Relaxed structures: LaSnBi2

One point defect at a time was put into LaSnBi2: Bi-on-Sn antisite; Bi interstitial. The perfect cell has 32 atoms. Its lattice was held, and the atoms relaxed.

LaSnBi2 (P4/mmm), relaxed in r2SCAN:
{"group": "P4/mmm", "cell": {"a": 5.045, "c": 4.76}, "sites": [["Bi", "2e", 0, 0.5, 0.5], ["La", "1a", 0, 0, 0], ["Sn", "1c", 0.5, 0.5, 0]]}

LaSnBi2 (P4/mmm), relaxed in PBEsol:
{"group": "P4/mmm", "cell": {"a": 4.949, "c": 4.737}, "sites": [["Bi", "2e", 0, 0.5, 0.5], ["La", "1a", 0, 0, 0], ["Sn", "1c", 0.5, 0.5, 0]]}

LaSnBi2 (P4/mmm), relaxed in r2SCAN+SOC:
{"group": "P4/mmm", "cell": {"a": 5.092, "c": 4.699}, "sites": [["Bi", "2e", 0, 0.5, 0.5], ["La", "1a", 0, 0, 0], ["Sn", "1c", 0.5, 0.5, 0]]}

A neutral Bi-on-Sn antisite in LaSnBi2 (P4/mmm), 32-atom cell, relaxed in r2SCAN:
{"group": "I4/mmm", "cell": {"a": 10.09, "c": 19.041}, "sites": [["Bi", "2b", 0, 0, 0.5], ["Bi", "16n", 0, 0.2489, 0.1251], ["Bi", "16n", 0, 0.2532, 0.374], ["La", "8f", 0.25, 0.25, 0.25], ["La", "8h", 0.249, 0.249, 0], ["Sn", "2a", 0, 0, 0], ["Sn", "4c", 0, 0.5, 0], ["Sn", "4d", 0, 0.5, 0.25], ["Sn", "4e", 0, 0, 0.2509]]}

A neutral Bi-on-Sn antisite in LaSnBi2 (P4/mmm), 32-atom cell, relaxed in PBEsol:
{"group": "I4/mmm", "cell": {"a": 9.897, "c": 18.949}, "sites": [["Bi", "2b", 0, 0, 0.5], ["Bi", "16n", 0, 0.2493, 0.1252], ["Bi", "16n", 0, 0.2526, 0.3743], ["La", "8f", 0.25, 0.25, 0.25], ["La", "8h", 0.2486, 0.2486, 0], ["Sn", "2a", 0, 0, 0], ["Sn", "4c", 0, 0.5, 0], ["Sn", "4d", 0, 0.5, 0.25], ["Sn", "4e", 0, 0, 0.2508]]}

A neutral Bi-on-Sn antisite in LaSnBi2 (P4/mmm), 32-atom cell, relaxed in r2SCAN+SOC:
{"group": "I4/mmm", "cell": {"a": 10.185, "c": 18.798}, "sites": [["Bi", "2b", 0, 0, 0.5], ["Bi", "16n", 0, 0.2481, 0.1246], ["Bi", "16n", 0, 0.2544, 0.373], ["La", "8f", 0.25, 0.25, 0.25], ["La", "8h", 0.2496, 0.2496, 0.5], ["Sn", "2a", 0, 0, 0], ["Sn", "4c", 0, 0.5, 0], ["Sn", "4d", 0, 0.5, 0.25], ["Sn", "4e", 0, 0, 0.2513]]}

A neutral Bi interstitial in LaSnBi2 (P4/mmm), 32-atom cell, relaxed in r2SCAN:
{"group": "I4mm", "cell": {"a": 10.09, "c": 19.041}, "sites": [["Bi", "2a", 0, 0, 0.4918], ["Bi", "8d", 0, 0.2361, 0.1128], ["Bi", "8d", 0, 0.241, 0.3663], ["Bi", "8d", 0, 0.2755, 0.8669], ["Bi", "8d", 0, 0.2802, 0.6148], ["La", "8c", 0.2421, 0.2421, 0.2398], ["La", "8c", 0.2495, 0.2495, 0.9902], ["Sn", "2a", 0, 0, 0.2411], ["Sn", "2a", 0, 0, 0.6667], ["Sn", "2a", 0, 0, 0.8095], ["Sn", "2a", 0, 0, 0.9881], ["Sn", "4b", 0, 0.5, 0.2409], ["Sn", "4b", 0, 0.5, 0.4897]]}

A neutral Bi interstitial in LaSnBi2 (P4/mmm), 32-atom cell, relaxed in PBEsol:
{"group": "I4mm", "cell": {"a": 9.897, "c": 18.949}, "sites": [["Bi", "2a", 0, 0, 0.4935], ["Bi", "8d", 0, 0.2377, 0.1147], ["Bi", "8d", 0, 0.2414, 0.3648], ["Bi", "8d", 0, 0.2762, 0.8687], ["Bi", "8d", 0, 0.2809, 0.6128], ["La", "8c", 0.2491, 0.2491, 0.9903], ["La", "8c", 0.2492, 0.2492, 0.2399], ["Sn", "2a", 0, 0, 0.2411], ["Sn", "2a", 0, 0, 0.667], ["Sn", "2a", 0, 0, 0.8087], ["Sn", "2a", 0, 0, 0.986], ["Sn", "4b", 0, 0.5, 0.2408], ["Sn", "4b", 0, 0.5, 0.4896]]}

A neutral Bi interstitial in LaSnBi2 (P4/mmm), 32-atom cell, relaxed in r2SCAN+SOC:
{"group": "I4mm", "cell": {"a": 10.185, "c": 18.798}, "sites": [["Bi", "2a", 0, 0, 0.4927], ["Bi", "8d", 0, 0.2363, 0.1121], ["Bi", "8d", 0, 0.242, 0.3658], ["Bi", "8d", 0, 0.2746, 0.8669], ["Bi", "8d", 0, 0.2805, 0.6157], ["La", "8c", 0.2423, 0.2423, 0.2399], ["La", "8c", 0.2495, 0.2495, 0.4901], ["Sn", "2a", 0, 0, 0.2407], ["Sn", "2a", 0, 0, 0.6655], ["Sn", "2a", 0, 0, 0.81], ["Sn", "2a", 0, 0, 0.9869], ["Sn", "4b", 0, 0.5, 0.2415], ["Sn", "4b", 0, 0.5, 0.4901]]}
